Relaxed structures: InSbNi2O6

The amount of Zn in InSbNi2O6 was varied, by putting it in place of one Ni atom (site 1 of 2) in cells of 40 and 20 atoms. In each cell the atoms and the lattice relaxed.

Zn substituting for Ni (site 1 of 2) in InSbNi2O6 (R3), 12.5% Zn, spin-polarized, not the ground state, relaxed in PBE (VASP):
{"group": "R3", "cell": {"a": 10.598, "c": 14.183}, "sites": [["In", "3a", 0, 0, 0.7969], ["In", "9b", 0.1674, 0.8323, 0.1285], ["Ni", "3a", 0, 0, 0.5073], ["Ni", "9b", 0.0013, 0.5009, 0.5068], ["Ni", "9b", 0.1665, 0.3337, 0.3356], ["O", "9b", 0.0073, 0.6496, 0.3988], ["O", "9b", 0.0084, 0.1497, 0.3991], ["O", "9b", 0.012, 0.3376, 0.2386], ["O", "9b", 0.0124, 0.8377, 0.238], ["O", "9b", 0.0173, 0.1903, 0.7322], ["O", "9b", 0.1608, 0.1555, 0.9046], ["O", "9b", 0.1636, 0.6756, 0.2383], ["O", "9b", 0.1713, 0.4786, 0.7345], ["Sb", "3a", 0, 0, 0.3032], ["Sb", "9b", 0.0009, 0.5008, 0.303], ["Zn", "3a", 0, 0, 0.013]]}

Zn substituting for Ni (site 1 of 2) in InSbNi2O6 (R3), 25% Zn, spin-polarized, not the ground state, relaxed in PBE (VASP):
20
Lattice="-5.3085 0 0 -2.6543 -4.5973 0 2.6543 -1.5324 9.4628" pbc="T T T"
Zn -2.654 -4.597 0.175
O -1.926 -2.868 0.946
O -4.175 -1.495 0.946
O -1.861 -0.234 0.946
In -5.309 -3.065 1.843
Ni -2.654 -1.532 2.46
O -6.18 -4.486 3.38
O -3.642 -3.109 3.38
O -0.795 -1.599 3.38
Sb -2.654 -4.597 4.313
Ni 0 -3.065 4.77
O -4.204 -4.535 5.66
O -1.825 -3.286 5.66
O 0.721 -1.373 5.66
In -2.654 -1.532 6.572
Ni -2.654 -4.597 7.178
O -0.806 -4.658 8.098
O -3.526 -2.966 8.098
O -0.976 -1.571 8.098
Sb 0 -3.065 9.004
